Relaxed structures: CuBiNCl

In CuBiNCl, every Cu atom was replaced by Ag or Au. Each began in the structure of CuBiNCl, and the atoms and the lattice relaxed within its symmetry.

AuBiNCl (R3m), unstable to distortion according to a learned potential, relaxed in rev-vdW-DF2 (Quantum ESPRESSO):
{"group": "R3m", "cell": {"a": 3.841, "c": 18.592}, "sites": [["Au", "3a", 0, 0, 0.4809], ["Bi", "3a", 0, 0, 0.031], ["Cl", "3a", 0, 0, 0.2457], ["N", "3a", 0, 0, 0.7424]]}
